Relaxed structures: HfZr2Se6

One point defect at a time was put into HfZr2Se6: Zr vacancy; Hf vacancy. The perfect cell has 36 atoms. Its lattice was held, and the atoms relaxed.

A neutral Zr vacancy in HfZr2Se6 (P-3m1), 36-atom cell, spin-polarized, relaxed in PBE+D3(BJ) (VASP):
{"group": "P3m1", "cell": {"a": 7.463, "c": 18.148}, "sites": [["Hf", "1a", 0, 0, 0.0014], ["Hf", "3d", 0.0001, 0.5, 0.0021], ["Se", "1b", "1/3", "2/3", 0.0898], ["Se", "1b", "1/3", "2/3", 0.4231], ["Se", "1b", "1/3", "2/3", 0.7524], ["Se", "1c", "2/3", "1/3", 0.2445], ["Se", "1c", "2/3", "1/3", 0.5746], ["Se", "1c", "2/3", "1/3", 0.915], ["Se", "3d", 0.164, 0.3279, 0.2504], ["Se", "3d", 0.1662, 0.3324, 0.5762], ["Se", "3d", 0.167, 0.3341, 0.9146], ["Se", "3d", 0.3307, 0.1653, 0.4179], ["Se", "3d", 0.3326, 0.1663, 0.0886], ["Se", "3d", 0.3343, 0.1672, 0.7528], ["Zr", "1a", 0, 0, 0.6648], ["Zr", "3d", 0.0002, 0.5001, 0.3336], ["Zr", "3d", 0.5, 0.0001, 0.664]]}

A neutral Hf vacancy in HfZr2Se6 (P-3m1), 36-atom cell, spin-polarized, relaxed in PBE+D3(BJ) (VASP):
{"group": "P-3m1", "cell": {"a": 7.463, "c": 18.148}, "sites": [["Hf", "3e", 0, 0.5, 0], ["Se", "2d", "1/3", "2/3", 0.088], ["Se", "2d", "1/3", "2/3", 0.4196], ["Se", "2d", "1/3", "2/3", 0.7581], ["Se", "6i", 0.1662, 0.3324, 0.9173], ["Se", "6i", 0.1663, 0.3325, 0.2433], ["Se", "6i", 0.1671, 0.3342, 0.58], ["Zr", "2c", 0, 0, 0.3318], ["Zr", "6i", 0.0001, 0.5, 0.6688]]}
